Ho3NiAl10 (Pmmm)

The starting structure is that of Nd3NiGa10 (Pmmm), with Nd replaced by Ho, and Ga replaced by Al.

Method
VASP relaxed the atoms and the lattice in PBE, with PBE PAW potentials (Al, Ni_pv, Ho_3), a 520 eV cutoff, Gaussian smearing of 0.1 eV and 6×7×2 k-points along the computed cell's own vectors. The spins are collinear and spin–orbit coupling is left out, so no moment has an orbital part. An atom's moment is the part within a sphere round it, so the atoms' moments needn't add up to the cell's.

Computing times, on virtual CPUs of a shared Intel Xeon server
Method | k-points | Work | Runs | Total CPU time
PBE (VASP) | 6×7×2 | 1 cell of 14 atoms, relaxed | 7 | 7.4 h
A total includes any relaxation, mostly from another method's geometry, and further runs for band edges, spin states, other properties or references, whose cells and meshes can differ.

The 4f electrons of Ho are frozen in the core, as in Ho³⁺, so no computed moment includes theirs. By Hund's rules the free ion has 10 μB, from spin and orbit together, and a crystal's field can lower that. The PBE formation energy is against the pure elements, each relaxed by the same method, and has no fitted corrections. In a test on known compounds, such values lay typically 0.05 eV per atom from measured enthalpies, and over 0.18 in one case of ten. It doesn't show whether the crystal is stable against other compounds.

Results
Net spin moment of the 14-atom cell, without the 4f electrons of Ho: PBE gives 0.00 μB
Formation energy: PBE gives −0.385 eV/atom
Volume: PBE gives 19.60 Å³ per atom

In PBE the state given has no atom with a moment of 0.1 μB or more, and no gap or one of under 0.1 eV. Its spins started with sizes of 1.5 μB on Ni. The crystal was first relaxed from a start with parallel spins, and two other patterns of signs were then tried at that geometry. Both ended with much the same moments as the first. An order that wasn't tried may lie lower. The relaxation kept the symmetry of the atoms and their starting spins. Any distortions of under 0.02 Å were then averaged out.

Structure
The crystal is orthorhombic (Pmmm). Its 14-atom cell in extended XYZ format, in Å:
14
Lattice="4.2706 0 0 0 4.0219 0 0 0 15.9755" pbc="T T T"
Al 2.135 2.011 2.988
Al 2.135 2.011 12.987
Al 2.135 2.011 5.459
Al 2.135 2.011 10.516
Al 0 2.011 6.735
Al 0 2.011 9.241
Al 0 2.011 1.369
Al 0 2.011 14.606
Al 2.135 0 1.316
Al 2.135 0 14.659
Ni 0 0 0
Ho 2.135 0 7.988
Ho 0 0 4.046
Ho 0 0 11.929

Spin moments in μB, without the 4f electrons of Ho, in the same order of atoms:
PBE: 0.00 0.00 0.00 0.00 0.00 0.00 0.00 0.00 0.00 0.00 0.00 0.00 0.00 0.00